Crystal record: Sn2LaNbO6 (Fm-3m)

Sn2LaNbO6 was derived from Ba2LaNbO6 (Fm-3m) by replacing Ba by Sn.

Method
Structure relaxed by PBEsol in our DFT code. Also run on that structure: the hybrid HSE06@PBE (GPAW) and r2SCAN (VASP). Relaxed separately: the machine-learned potential SevenNet-l3i5.

Computing times, on virtual CPUs of a shared Intel Xeon (Granite Rapids) server
Method | k-points | One run
PBEsol (our DFT code) | 5×5×5 | 9.8 s on 1 CPU
r2SCAN (VASP) | 5×5×5 | not given
HSE06@PBE (GPAW) | 3×3×3 | not given
SevenNet-l3i5 | n/a | under 1 s on 1 CPU
One run is the wall time to compute the 10-atom cell from scratch, at fixed geometry with those k-points, plus any analysis of its bands, orbitals and charges, which differs between methods.

A machine-learned potential finds that this structure, once disturbed, distorts and gains at least 294 meV per atom.

Structure
The crystal is cubic (Fm-3m). Its primitive cell in fractional coordinates:
a, b, c = 6.048, 6.048, 6.048 Å; α, β, γ = 60°, 60°, 60°
O 0.7302 0.2698 0.2698
O 0.2698 0.7302 0.7302
O 0.2698 0.7302 0.2698
O 0.7302 0.2698 0.7302
O 0.2698 0.2698 0.7302
O 0.7302 0.7302 0.2698
Nb 0.5 0.5 0.5
Sn 0.25 0.25 0.25
Sn 0.75 0.75 0.75
La 0 0 0

La has 6 O at 2.31 Å; Nb has 6 O at 1.97 Å.

Properties
Property | Method and value
Band gap (eV) | PBEsol gives 1.19, HSE06@PBE gives 2.40, r2SCAN gives 1.53
Formation energy (eV/atom) | PBEsol gives −2.012, SevenNet-l3i5 gives −1.947
Volume per atom (Å³) | PBEsol gives 15.64, SevenNet-l3i5 gives 16.27
Harmonic-mean electron mass (m_e) | PBEsol gives 0.258
Harmonic-mean hole mass (m_e) | PBEsol gives 0.46
Highest TO phonon at Γ (cm⁻¹) | PBEsol gives 836, SevenNet-l3i5 gives 795

In PBEsol the gap is direct; the valence edge is mainly O p; the conduction edge is mainly Sn p.

Stability
At 0 K, PBEsol finds it unstable, with imaginary vibration at the zone centre (down to 233i cm⁻¹).